Relaxed structures: LiZrPtIn

In LiZrPtIn, every In atom was replaced by Ga or Tl. Each began in the structure of LiZrPtIn, and the atoms and the lattice relaxed within its symmetry.

LiZrPtIn (F-43m), relaxed in PBEsol (Quantum ESPRESSO):
{"group": "F-43m", "cell": {"a": 6.459}, "sites": [["In", "4d", 0.25, 0.25, 0.75], ["Li", "4a", 0, 0, 0], ["Pt", "4b", 0, 0, 0.5], ["Zr", "4c", 0.25, 0.25, 0.25]]}

LiZrPtIn (F-43m), relaxed in rSCAN (GPAW):
{"group": "F-43m", "cell": {"a": 6.507}, "sites": [["In", "4d", 0.25, 0.25, 0.75], ["Li", "4a", 0, 0, 0], ["Pt", "4b", 0, 0, 0.5], ["Zr", "4c", 0.25, 0.25, 0.25]]}

LiZrPtGa (F-43m), relaxed in r2SCAN (VASP):
{"group": "F-43m", "cell": {"a": 6.308}, "sites": [["Ga", "4d", 0.25, 0.25, 0.75], ["Li", "4a", 0, 0, 0], ["Pt", "4b", 0, 0, 0.5], ["Zr", "4c", 0.25, 0.25, 0.25]]}

LiZrPtTl (F-43m), relaxed in r2SCAN (VASP):
{"group": "F-43m", "cell": {"a": 6.551}, "sites": [["Li", "4a", 0, 0, 0], ["Pt", "4b", 0, 0, 0.5], ["Tl", "4d", 0.25, 0.25, 0.75], ["Zr", "4c", 0.25, 0.25, 0.25]]}

LiZrPtTl (F-43m), relaxed in PBEsol (Quantum ESPRESSO):
{"group": "F-43m", "cell": {"a": 6.506}, "sites": [["Li", "4a", 0, 0, 0], ["Pt", "4b", 0, 0, 0.5], ["Tl", "4d", 0.25, 0.25, 0.75], ["Zr", "4c", 0.25, 0.25, 0.25]]}
